Relaxed structures: BaAgSF

In BaAgSF, one S atom in 8 was replaced by As, Se or Br. All runs used one cell of 32 atoms, in which the atoms and the lattice relaxed.

BaAgSF (P4/nmm), relaxed in r2SCAN:
{"group": "P4/nmm", "origin": 2, "cell": {"a": 4.246, "c": 9.364}, "sites": [["Ag", "2a", 0.25, 0.75, 0], ["Ba", "2c", 0.25, 0.25, 0.3338], ["F", "2b", 0.25, 0.75, 0.5], ["S", "2c", 0.25, 0.25, 0.8239]]}

BaAgSF (P4/nmm), relaxed in r2SCAN+D4:
{"group": "P4/nmm", "origin": 2, "cell": {"a": 4.23, "c": 9.324}, "sites": [["Ag", "2a", 0.25, 0.75, 0], ["Ba", "2c", 0.25, 0.25, 0.3334], ["F", "2b", 0.25, 0.75, 0.5], ["S", "2c", 0.25, 0.25, 0.8235]]}

As substituting for S in BaAgSF (P4/nmm), 1 in 8, spin-polarized, relaxed in r2SCAN:
{"group": "I4mm", "cell": {"a": 8.518, "c": 18.794}, "sites": [["Ag", "8d", 0, 0.2466, 0.4976], ["Ag", "8d", 0, 0.2484, 0.0019], ["As", "2a", 0, 0, 0.4137], ["Ba", "2a", 0, 0, 0.1701], ["Ba", "2a", 0, 0, 0.6636], ["Ba", "4b", 0, 0.5, 0.1663], ["Ba", "8c", 0.2466, 0.2466, 0.8315], ["F", "8d", 0, 0.2486, 0.7482], ["F", "8d", 0, 0.2535, 0.2511], ["S", "2a", 0, 0, 0.912], ["S", "4b", 0, 0.5, 0.4156], ["S", "8c", 0.2478, 0.2478, 0.089]]}

As substituting for S in BaAgSF (P4/nmm), 1 in 8, spin-polarized, relaxed in PBEsol:
{"group": "I4mm", "cell": {"a": 8.413, "c": 18.424}, "sites": [["Ag", "8d", 0, 0.2475, 0.4981], ["Ag", "8d", 0, 0.2486, 0.0017], ["As", "2a", 0, 0, 0.4133], ["Ba", "2a", 0, 0, 0.1691], ["Ba", "2a", 0, 0, 0.6625], ["Ba", "4b", 0, 0.5, 0.1653], ["Ba", "8c", 0.2467, 0.2467, 0.8328], ["F", "8d", 0, 0.2486, 0.7481], ["F", "8d", 0, 0.2535, 0.251], ["S", "2a", 0, 0, 0.9127], ["S", "4b", 0, 0.5, 0.416], ["S", "8c", 0.2478, 0.2478, 0.0883]]}

As substituting for S in BaAgSF (P4/nmm), 1 in 8, spin-polarized, relaxed in r2SCAN+D4:
{"group": "I4mm", "cell": {"a": 8.485, "c": 18.715}, "sites": [["Ag", "8d", 0, 0.2468, 0.4978], ["Ag", "8d", 0, 0.2484, 0.0018], ["As", "2a", 0, 0, 0.4135], ["Ba", "2a", 0, 0, 0.1699], ["Ba", "2a", 0, 0, 0.6634], ["Ba", "4b", 0, 0.5, 0.1661], ["Ba", "8c", 0.2466, 0.2466, 0.8317], ["F", "8d", 0, 0.2486, 0.7481], ["F", "8d", 0, 0.2535, 0.2511], ["S", "2a", 0, 0, 0.9118], ["S", "4b", 0, 0.5, 0.4152], ["S", "8c", 0.2478, 0.2478, 0.0892]]}

Se substituting for S in BaAgSF (P4/nmm), 1 in 8, relaxed in r2SCAN:
{"group": "I4mm", "cell": {"a": 8.52, "c": 18.757}, "sites": [["Ag", "8d", 0, 0.2493, 0], ["Ag", "8d", 0, 0.2556, 0.5018], ["Ba", "2a", 0, 0, 0.168], ["Ba", "2a", 0, 0, 0.6653], ["Ba", "4b", 0, 0.5, 0.1671], ["Ba", "8c", 0.248, 0.248, 0.8321], ["F", "8d", 0, 0.2489, 0.7489], ["F", "8d", 0, 0.2511, 0.2502], ["S", "2a", 0, 0, 0.912], ["S", "4b", 0, 0.5, 0.4116], ["S", "8c", 0.249, 0.249, 0.0884], ["Se", "2a", 0, 0, 0.4115]]}

Se substituting for S in BaAgSF (P4/nmm), 1 in 8, relaxed in PBEsol:
{"group": "I4mm", "cell": {"a": 8.416, "c": 18.38}, "sites": [["Ag", "8d", 0, 0.2494, 0.0001], ["Ag", "8d", 0, 0.255, 0.5017], ["Ba", "2a", 0, 0, 0.1669], ["Ba", "2a", 0, 0, 0.6641], ["Ba", "4b", 0, 0.5, 0.166], ["Ba", "8c", 0.2478, 0.2478, 0.8333], ["F", "8d", 0, 0.2489, 0.7488], ["F", "8d", 0, 0.2511, 0.2503], ["S", "2a", 0, 0, 0.9126], ["S", "4b", 0, 0.5, 0.4122], ["S", "8c", 0.249, 0.249, 0.0878], ["Se", "2a", 0, 0, 0.4113]]}

Se substituting for S in BaAgSF (P4/nmm), 1 in 8, relaxed in r2SCAN+D4:
{"group": "I4mm", "cell": {"a": 8.487, "c": 18.678}, "sites": [["Ag", "8d", 0, 0.2493, 0.0001], ["Ag", "8d", 0, 0.2554, 0.5018], ["Ba", "2a", 0, 0, 0.1678], ["Ba", "2a", 0, 0, 0.665], ["Ba", "4b", 0, 0.5, 0.1669], ["Ba", "8c", 0.2479, 0.2479, 0.8324], ["F", "8d", 0, 0.2489, 0.7488], ["F", "8d", 0, 0.2511, 0.2503], ["S", "2a", 0, 0, 0.9117], ["S", "4b", 0, 0.5, 0.4114], ["S", "8c", 0.249, 0.249, 0.0887], ["Se", "2a", 0, 0, 0.4111]]}

Br substituting for S in BaAgSF (P4/nmm), 1 in 8, relaxed in r2SCAN:
{"group": "I4mm", "cell": {"a": 8.632, "c": 18.816}, "sites": [["Ag", "8d", 0, 0.2339, 0.9994], ["Ag", "8d", 0, 0.3096, 0.51], ["Ba", "2a", 0, 0, 0.1671], ["Ba", "2a", 0, 0, 0.6618], ["Ba", "4b", 0, 0.5, 0.1737], ["Ba", "8c", 0.2461, 0.2461, 0.8307], ["Br", "2a", 0, 0, 0.4142], ["F", "8d", 0, 0.2457, 0.7483], ["F", "8d", 0, 0.2463, 0.2505], ["S", "2a", 0, 0, 0.9058], ["S", "4b", 0, 0.5, 0.401], ["S", "8c", 0.2461, 0.2461, 0.5865]]}

Br substituting for S in BaAgSF (P4/nmm), 1 in 8, relaxed in PBEsol:
{"group": "I4mm", "cell": {"a": 8.548, "c": 18.374}, "sites": [["Ag", "8d", 0, 0.2336, 0.9999], ["Ag", "8d", 0, 0.3104, 0.5095], ["Ba", "2a", 0, 0, 0.1664], ["Ba", "2a", 0, 0, 0.6599], ["Ba", "4b", 0, 0.5, 0.1736], ["Ba", "8c", 0.246, 0.246, 0.8323], ["Br", "2a", 0, 0, 0.4169], ["F", "8d", 0, 0.245, 0.7484], ["F", "8d", 0, 0.2461, 0.2506], ["S", "2a", 0, 0, 0.9067], ["S", "4b", 0, 0.5, 0.4004], ["S", "8c", 0.2455, 0.2455, 0.5848]]}

Br substituting for S in BaAgSF (P4/nmm), 1 in 8, relaxed in r2SCAN+D4:
{"group": "I4mm", "cell": {"a": 8.594, "c": 18.737}, "sites": [["Ag", "8d", 0, 0.2348, 0.9993], ["Ag", "8d", 0, 0.3059, 0.5095], ["Ba", "2a", 0, 0, 0.1668], ["Ba", "2a", 0, 0, 0.6619], ["Ba", "4b", 0, 0.5, 0.173], ["Ba", "8c", 0.2461, 0.2461, 0.8309], ["Br", "2a", 0, 0, 0.4146], ["F", "8d", 0, 0.2459, 0.7483], ["F", "8d", 0, 0.2463, 0.2506], ["S", "2a", 0, 0, 0.9056], ["S", "4b", 0, 0.5, 0.4014], ["S", "8c", 0.2463, 0.2463, 0.587]]}
